Computed properties of PtAuAg2 (P-6m2)

The starting structure is a calculated one from the Alexandria database (agm005619278).

We optimised the atoms and lattice with plane-wave r2SCAN in our DFT code, keeping the symmetry. For comparison we relaxed it with PBEsol (our DFT code).

Computing times, on virtual CPUs of a shared AMD EPYC server
Method | k-points | One run
r2SCAN (our DFT code) | 15×15×4 | 47 s on 1 CPU
PBEsol (our DFT code) | 15×15×4 | 27 s on 1 CPU
r2SCAN+SOC (VASP) | 15×15×4 | not given
HSE06 (our DFT code) | 12×12×3 | 36 s on 4 CPUs
RPA@r2SCAN (VASP) | n/a | not given
One run is the wall time to compute the 4-atom cell from scratch, at fixed geometry with those k-points, plus any analysis of its bands, orbitals and charges, which differs between methods. The RPA's time for a cell covers about twenty starts of its program, on the primitive cell and several k-meshes, which count as one run.

The plasma energy is the unscreened one, from the bands' slopes on the Fermi surface, which was sampled on a fine grid of its own, and not on the k-mesh. It is not the plasmon's energy, which is shifted by transitions between bands. Among metals that have been measured, Drude fits to optical data mostly come within 10% of such values for simple and noble metals. They are up to about 40% lower for transition metals and their compounds, and lower still for strongly correlated ones. The mean over directions is a root mean square. Spin-orbit coupling can matter with Au and Pt: in tests on metals with 5d elements, it lowered the plasma energy by 5% typically and 17% at most. The resistivity is only the part that phonons cause in a perfect, ordered crystal, by the Boltzmann equation with harmonic phonons and no thermal expansion. In tests, half of 74 compounds measured 1.1 to 2 times r2SCAN's value, or 1.2 to 2.1 times PBEsol's, in part from their defects. A quarter measured more, carbides often several times as much, and a few about a third less than was computed. Spin-orbit coupling is left out, and can matter with Au or Pt: in tests with Ta, W, Re, Ir and Pt, leaving it out put the resistivity 4 to 36% low. The mean over directions is the inverse of the mean conductivity, and is near a polycrystal's value.

The crystal is hexagonal (P-6m2). Its primitive cell in POSCAR format:
PtAuAg2
1.0
2.8456 0 0
-1.4228 2.4644 0
0 0 9.5023
Ag Pt Au
2 1 1
Direct
0.3333 0.6667 0.2464
0.3333 0.6667 0.7536
0 0 0
0.6667 0.3333 0.5

Property | Method and value
Formation energy (eV/atom) | r2SCAN gives −0.059, PBEsol gives −0.036
Volume per atom (Å³) | r2SCAN gives 16.66, PBEsol gives 16.18
Resistivity from phonons at 300 K (mean over directions), in μΩ cm | r2SCAN gives 3.72, PBEsol gives 3.34
Drude plasma energy (mean over directions), in eV | r2SCAN gives 7.43, PBEsol gives 7.22

It has no band gap in r2SCAN. It has none in HSE06 either.

At 0 K, r2SCAN finds no imaginary vibration in a supercell of 200 atoms. The RPA's numerical error is about 5 meV per atom in a crystal with a clear gap and 15 in one without, or at times three times that, so it doesn't resolve smaller differences. In RPA@r2SCAN (VASP), at the r2SCAN geometry, this crystal's formation energy from the elements is −0.049 eV/atom.